Relaxed structures: NbNi5

One point defect at a time was put into NbNi5: Ni vacancy (6-fold site); Nb vacancy; Ni-on-Nb antisite. The perfect cell has 24 atoms. Its lattice was held, and the atoms relaxed.

NbNi5 (F-43m), relaxed in r2SCAN+rVV10:
{"group": "F-43m", "cell": {"a": 6.509}, "sites": [["Nb", "4a", 0, 0, 0], ["Ni", "4d", 0.25, 0.25, 0.75], ["Ni", "16e", 0.1244, 0.1244, 0.3756]]}

A neutral Ni vacancy (6-fold site) in NbNi5 (F-43m), 24-atom cell, relaxed in r2SCAN:
{"group": "R3m", "cell": {"a": 9.233, "c": 11.308}, "sites": [["Nb", "3a", 0, 0, 0.9968], ["Nb", "9b", 0.0042, 0.5021, 0.0014], ["Ni", "3a", 0, 0, 0.2515], ["Ni", "9b", 0.0831, 0.1662, 0.7818], ["Ni", "9b", 0.1642, 0.0821, 0.4696], ["Ni", "9b", 0.1671, 0.3342, 0.9574], ["Ni", "9b", 0.17, 0.34, 0.5826], ["Ni", "18c", 0.0833, 0.4158, 0.7914]]}

A neutral Ni vacancy (6-fold site) in NbNi5 (F-43m), 24-atom cell, relaxed in PBEsol:
{"group": "R3m", "cell": {"a": 9.205, "c": 11.274}, "sites": [["Nb", "3a", 0, 0, 0.9966], ["Nb", "9b", 0.0049, 0.5024, 0.0016], ["Ni", "3a", 0, 0, 0.2517], ["Ni", "9b", 0.0831, 0.1661, 0.7812], ["Ni", "9b", 0.1643, 0.0821, 0.4701], ["Ni", "9b", 0.1671, 0.3341, 0.9575], ["Ni", "9b", 0.1701, 0.3402, 0.5824], ["Ni", "18c", 0.0833, 0.4159, 0.7915]]}

A neutral Ni vacancy (6-fold site) in NbNi5 (F-43m), 24-atom cell, relaxed in r2SCAN+rVV10:
{"group": "R3m", "cell": {"a": 9.205, "c": 11.274}, "sites": [["Nb", "3a", 0, 0, 0.9968], ["Nb", "9b", 0.0042, 0.5021, 0.0014], ["Ni", "3a", 0, 0, 0.2515], ["Ni", "9b", 0.0831, 0.1662, 0.7816], ["Ni", "9b", 0.1641, 0.0821, 0.4699], ["Ni", "9b", 0.1671, 0.3342, 0.9574], ["Ni", "9b", 0.17, 0.3399, 0.5826], ["Ni", "18c", 0.0833, 0.4158, 0.7914]]}

A neutral Nb vacancy in NbNi5 (F-43m), 24-atom cell, relaxed in r2SCAN:
{"group": "P-43m", "cell": {"a": 6.529}, "sites": [["Nb", "3c", 0, 0.5, 0.5], ["Ni", "4e", 0.2578, 0.2578, 0.7422], ["Ni", "4e", 0.3751, 0.3751, 0.3751], ["Ni", "12i", 0.1241, 0.1241, 0.3757]]}

A neutral Nb vacancy in NbNi5 (F-43m), 24-atom cell, relaxed in PBEsol:
{"group": "P-43m", "cell": {"a": 6.509}, "sites": [["Nb", "3c", 0, 0.5, 0.5], ["Ni", "4e", 0.2574, 0.2574, 0.7426], ["Ni", "4e", 0.3751, 0.3751, 0.3751], ["Ni", "12i", 0.1243, 0.1243, 0.3757]]}

A neutral Nb vacancy in NbNi5 (F-43m), 24-atom cell, relaxed in r2SCAN+rVV10:
{"group": "P-43m", "cell": {"a": 6.509}, "sites": [["Nb", "3c", 0, 0.5, 0.5], ["Ni", "4e", 0.2572, 0.2572, 0.7428], ["Ni", "4e", 0.3751, 0.3751, 0.3751], ["Ni", "12i", 0.1239, 0.1239, 0.3754]]}

A neutral Ni-on-Nb antisite in NbNi5 (F-43m), 24-atom cell, spin-polarized, relaxed in r2SCAN:
{"group": "P-43m", "cell": {"a": 6.529}, "sites": [["Nb", "3c", 0, 0.5, 0.5], ["Ni", "1a", 0, 0, 0], ["Ni", "4e", 0.2535, 0.2535, 0.7465], ["Ni", "4e", 0.3752, 0.3752, 0.3752], ["Ni", "12i", 0.1235, 0.1235, 0.3741]]}

A neutral Ni-on-Nb antisite in NbNi5 (F-43m), 24-atom cell, spin-polarized, relaxed in PBEsol:
{"group": "P-43m", "cell": {"a": 6.509}, "sites": [["Nb", "3c", 0, 0.5, 0.5], ["Ni", "1a", 0, 0, 0], ["Ni", "4e", 0.2527, 0.2527, 0.7473], ["Ni", "4e", 0.375, 0.375, 0.375], ["Ni", "12i", 0.1238, 0.1238, 0.3743]]}

A neutral Ni-on-Nb antisite in NbNi5 (F-43m), 24-atom cell, spin-polarized, relaxed in r2SCAN+rVV10:
{"group": "P-43m", "cell": {"a": 6.509}, "sites": [["Nb", "3c", 0, 0.5, 0.5], ["Ni", "1a", 0, 0, 0], ["Ni", "4e", 0.2531, 0.2531, 0.7469], ["Ni", "4e", 0.3752, 0.3752, 0.3752], ["Ni", "12i", 0.1234, 0.1234, 0.3739]]}
